Relaxed structures: Ti4CO

In Ti4CO, every C atom was replaced by B, N or Si. Each began in the structure of Ti4CO, and the atoms and the lattice relaxed within its symmetry.

Ti4CO (P2/m), relaxed in rev-vdW-DF2 (VASP):
{"group": "P2/m", "cell": {"a": 4.804, "b": 2.991, "c": 5.219, "beta": 91.47}, "sites": [["C", "1a", 0, 0, 0], ["O", "1f", 0, 0.5, 0.5], ["Ti", "2m", 0.2549, 0, 0.3333], ["Ti", "2n", 0.2515, 0.5, 0.8404]]}

Ti4CO (P2/m), relaxed in vdW-DF2 (VASP):
{"group": "P2/m", "cell": {"a": 4.903, "b": 3.058, "c": 5.311, "beta": 90.76}, "sites": [["C", "1a", 0, 0, 0], ["O", "1f", 0, 0.5, 0.5], ["Ti", "2m", 0.2602, 0, 0.3271], ["Ti", "2n", 0.2527, 0.5, 0.8383]]}

Ti4CO (P2/m), relaxed in LDA (SIESTA):
{"group": "P2/m", "cell": {"a": 4.74, "b": 2.958, "c": 5.152, "beta": 91.31}, "sites": [["C", "1a", 0, 0, 0], ["O", "1f", 0, 0.5, 0.5], ["Ti", "2m", 0.2519, 0, 0.3344], ["Ti", "2n", 0.2512, 0.5, 0.8393]]}

Ti4BO (P2/m), relaxed in r2SCAN (our DFT code):
{"group": "P2/m", "cell": {"a": 4.855, "b": 3.027, "c": 5.346, "beta": 93.02}, "sites": [["B", "1a", 0, 0, 0], ["O", "1f", 0, 0.5, 0.5], ["Ti", "2m", 0.2498, 0, 0.3477], ["Ti", "2n", 0.2558, 0.5, 0.8349]]}

Ti4BO (P2/m), relaxed in HSE06 (our DFT code):
{"group": "P2/m", "cell": {"a": 4.833, "b": 3.015, "c": 5.318, "beta": 93.13}, "sites": [["B", "1a", 0, 0, 0], ["O", "1f", 0, 0.5, 0.5], ["Ti", "2m", 0.25, 0, 0.3476], ["Ti", "2n", 0.254, 0.5, 0.8345]]}

Ti4NO (P2/m), relaxed in r2SCAN (our DFT code):
{"group": "P2/m", "cell": {"a": 4.769, "b": 2.979, "c": 5.157, "beta": 90.02}, "sites": [["N", "1a", 0, 0, 0], ["O", "1f", 0, 0.5, 0.5], ["Ti", "2m", 0.2624, 0, 0.6734], ["Ti", "2n", 0.2509, 0.5, 0.1641]]}

Ti4NO (P2/m), relaxed in HSE06 (our DFT code):
{"group": "P2/m", "cell": {"a": 4.739, "b": 2.962, "c": 5.131, "beta": 90.04}, "sites": [["N", "1a", 0, 0, 0], ["O", "1f", 0, 0.5, 0.5], ["Ti", "2m", 0.2652, 0, 0.3267], ["Ti", "2n", 0.2511, 0.5, 0.8361]]}

Ti4SiO (P2/m), unstable to distortion according to a learned potential, relaxed in rev-vdW-DF2 (VASP):
{"group": "P2/m", "cell": {"a": 4.432, "b": 2.865, "c": 6.891, "beta": 105.33}, "sites": [["O", "1h", 0.5, 0.5, 0.5], ["Si", "1a", 0, 0, 0], ["Ti", "2m", 0.1794, 0, 0.3943], ["Ti", "2n", 0.3944, 0.5, 0.7924]]}

Ti4SiO (P2/m), unstable to distortion according to a learned potential, relaxed in vdW-DF2 (VASP):
{"group": "P2/m", "cell": {"a": 4.591, "b": 2.931, "c": 6.964, "beta": 104.65}, "sites": [["O", "1h", 0.5, 0.5, 0.5], ["Si", "1a", 0, 0, 0], ["Ti", "2m", 0.1812, 0, 0.392], ["Ti", "2n", 0.3735, 0.5, 0.7913]]}

Ti4SiO (P2/m), unstable to distortion according to a learned potential, relaxed in r2SCAN (our DFT code):
{"group": "P2/m", "cell": {"a": 4.427, "b": 2.875, "c": 6.916, "beta": 105.58}, "sites": [["O", "1h", 0.5, 0.5, 0.5], ["Si", "1a", 0, 0, 0], ["Ti", "2m", 0.1808, 0, 0.3947], ["Ti", "2n", 0.3939, 0.5, 0.7919]]}

Ti4SiO (P2/m), unstable to distortion according to a learned potential, relaxed in HSE06 (our DFT code):
{"group": "P2/m", "cell": {"a": 4.419, "b": 2.867, "c": 6.874, "beta": 105.17}, "sites": [["O", "1h", 0.5, 0.5, 0.5], ["Si", "1a", 0, 0, 0], ["Ti", "2m", 0.183, 0, 0.3941], ["Ti", "2n", 0.388, 0.5, 0.7895]]}

Ti4SiO (P2/m), unstable to distortion according to a learned potential, relaxed in LDA (SIESTA):
{"group": "P2/m", "cell": {"a": 4.365, "b": 2.821, "c": 6.793, "beta": 105.29}, "sites": [["O", "1h", 0.5, 0.5, 0.5], ["Si", "1a", 0, 0, 0], ["Ti", "2m", 0.1787, 0, 0.3957], ["Ti", "2n", 0.4007, 0.5, 0.794]]}

Ti4NO (P2/m), held on the lattice of Ti4CO, relaxed in PBEsol (our DFT code):
{"group": "P2/m", "cell": {"a": 4.778, "b": 2.973, "c": 5.197, "beta": 91.76}, "sites": [["N", "1a", 0, 0, 0], ["O", "1f", 0, 0.5, 0.5], ["Ti", "2m", 0.2562, 0, 0.3312], ["Ti", "2n", 0.2469, 0.5, 0.841]]}

Ti4NO (P2/m), held on the lattice of Ti4CO, relaxed in r2SCAN (our DFT code):
{"group": "P2/m", "cell": {"a": 4.819, "b": 3.002, "c": 5.217, "beta": 90.91}, "sites": [["N", "1a", 0, 0, 0], ["O", "1f", 0, 0.5, 0.5], ["Ti", "2m", 0.2614, 0, 0.328], ["Ti", "2n", 0.2487, 0.5, 0.838]]}

Ti4NO (P2/m), held on the lattice of Ti4CO, relaxed in HSE06 (our DFT code):
{"group": "P2/m", "cell": {"a": 4.796, "b": 2.987, "c": 5.181, "beta": 90.67}, "sites": [["N", "1a", 0, 0, 0], ["O", "1f", 0, 0.5, 0.5], ["Ti", "2m", 0.2648, 0, 0.3268], ["Ti", "2n", 0.2489, 0.5, 0.8371]]}
